Tetragonal Ta2Nb2Co4Si3Ge from first principles

This crystal was modelled from NbCoSi (F-43m) by replacing 50% of the Nb by Ta in an ordered pattern, then replacing 25% of the Si by Ge in an ordered pattern.

The geometry is from HSE06 (our DFT code, 420 eV cutoff) under symmetry constraints. Single-point runs followed with HLE17 (VASP). Values from r2SCAN (our DFT code) and the machine-learned potential PET-OMat-S follow a separate relaxation.

Computing times, on virtual CPUs of a shared AMD EPYC server
Method | k-points | One run
HSE06 (our DFT code) | 4×4×4 | 95 s on 2 CPUs
r2SCAN (our DFT code) | 5×5×5 | 60 s on 1 CPU
HLE17 (VASP) | 5×5×5 | not given
mBJ (VASP) | 5×5×5 | not given
DD-r2SCANH (VASP) | 3×3×3 | not given
PET-OMat-S | n/a | under 1 s on 1 CPU
One run is the wall time to compute the 12-atom cell from scratch, at fixed geometry with those k-points, plus any analysis of its bands, orbitals and charges, which differs between methods. One run of DD-r2SCANH (VASP) leaves out the run for its permittivity. Semilocal runs correct the energies, forces and stresses of HSE06 (our DFT code) for a coarse k-mesh, and a single run's time leaves them out.

The properties listed below are for a state with no moment on Co. HLE17 is the meta-GGA TPSS with its exchange raised by a quarter and its correlation halved, for band gaps.

Property | Method and value
Band gap (eV) | HSE06 gives 1.75, r2SCAN gives 1.24, HLE17 gives 0.90
Formation energy (eV/atom) | HSE06 gives −0.516, r2SCAN gives −0.599, PET-OMat-S gives −0.572
Volume per atom (Å³) | HSE06 gives 14.54, r2SCAN gives 14.74, PET-OMat-S gives 15.08
Bulk modulus (GPa) | PET-OMat-S gives 197
Harmonic-mean electron mass (m_e) | r2SCAN gives 0.259, HLE17 gives 0.213
Shear modulus (GPa) | PET-OMat-S gives 96

In HSE06 the gap is direct in this ordered cell.

At 0 K, HSE06 finds no imaginary vibration at the zone centre.

The crystal is tetragonal (I-42m). Its primitive cell in POSCAR format:
Ta2Nb2Co4Si3Ge
1.0
3.9508 -3.9508 0
3.9508 3.9508 0
3.9508 0 5.5897
Ge Si Co Ta Nb
1 3 4 2 2
Direct
0.75 0.75 0.5
0.25 0.25 0.5
0 0.5 0
0.5 0 0
0.8774 0.371 0.7516
0.371 0.8774 0.7516
0.6226 0.6226 0.2484
0.129 0.129 0.2484
0.0007 0.0007 0.9986
0.4993 0.4993 0.0014
0.75 0.25 0.5
0.25 0.75 0.5